Relaxed structures: MoN

The amount of W in MoN was varied, by putting it in place of one Mo atom in cells of 36, 16 and 8 atoms. In each cell the atoms and the lattice relaxed.

W substituting for Mo in MoN (P-6m2), 5.56% W, relaxed in PBE (VASP):
{"group": "R3m", "cell": {"a": 8.625, "c": 17.113}, "sites": [["Mo", "3a", 0, 0, 0.1676], ["Mo", "3a", 0, 0, 0.3334], ["Mo", "3a", 0, 0, 0.4998], ["Mo", "3a", 0, 0, 0.6665], ["Mo", "3a", 0, 0, 0.8326], ["Mo", "18c", 0.0005, 0.3335, 0.5], ["Mo", "18c", 0.0005, 0.3338, 0.3333], ["N", "9b", 0.1102, 0.2204, 0.0819], ["N", "9b", 0.1102, 0.2204, 0.918], ["N", "9b", 0.1106, 0.5553, 0.9162], ["N", "9b", 0.1109, 0.2218, 0.5833], ["N", "9b", 0.111, 0.5555, 0.0835], ["N", "9b", 0.1111, 0.2221, 0.7506], ["W", "3a", 0, 0, 0]]}

W substituting for Mo in MoN (P-6m2), 12.5% W, relaxed in PBE (VASP):
{"group": "P-6m2", "cell": {"a": 5.746, "c": 5.72}, "sites": [["Mo", "1b", 0, 0, 0.5], ["Mo", "3j", 0.0016, 0.5008, 0], ["Mo", "3k", 0.003, 0.5015, 0.5], ["N", "2h", "1/3", "2/3", 0.2519], ["N", "6n", 0.3311, 0.1656, 0.2467], ["W", "1a", 0, 0, 0]]}

W substituting for Mo in MoN (P-6m2), 25% W, relaxed in PBE (VASP):
8
Lattice="-2.873 0 -2.8648 2.873 0 -2.8648 0 -4.9802 -2.8648" pbc="T T T"
Mo -1.429 -2.479 -5.73
Mo 1.429 -2.479 -5.73
W 0 -0.006 -5.73
N -1.437 -4.162 -4.297
N 1.437 -4.162 -4.297
N 0 -1.648 -4.328
Mo 0 -0.018 -2.865
N 0 -1.648 -1.402

W substituting for Mo in MoN (P-6m2), 25% W, relaxed in LDA (Quantum ESPRESSO):
8
Lattice="-2.8298 0 -2.8193 2.8298 0 -2.8193 0 -4.9045 -2.8193" pbc="T T T"
Mo -1.409 -2.444 -5.639
Mo 1.409 -2.444 -5.639
W 0 -0.005 -5.639
N 0 -1.625 -4.253
N -1.415 -4.096 -4.229
N 1.415 -4.096 -4.229
Mo 0 -0.013 -2.819
N 0 -1.625 -1.386

W substituting for Mo in MoN (P-6m2), 25% W, relaxed in r2SCAN (VASP):
8
Lattice="-2.8613 0 -2.8534 2.8613 0 -2.8534 0 -4.9599 -2.8534" pbc="T T T"
Mo -1.422 -2.468 -5.707
Mo 1.422 -2.468 -5.707
W 0 -0.005 -5.707
N -1.431 -4.144 -4.28
N 1.431 -4.144 -4.28
N 0 -1.641 -4.309
Mo 0 -0.021 -2.853
N 0 -1.641 -1.398
